Relaxed structures: Ti

In pure Ti, every Ti atom was replaced by Zn or Lu. Each began in the structure of Ti, and the atoms and the lattice relaxed within its symmetry.

Zn (P63/mmc), relaxed in WC (GPAW):
{"group": "P6_3/mmc", "cell": {"a": 2.643, "c": 4.649}, "sites": [["Zn", "2c", "1/3", "2/3", 0.25]]}

Lu (P63/mmc), relaxed in WC (GPAW):
{"group": "P6_3/mmc", "cell": {"a": 3.446, "c": 5.354}, "sites": [["Lu", "2c", "1/3", "2/3", 0.25]]}
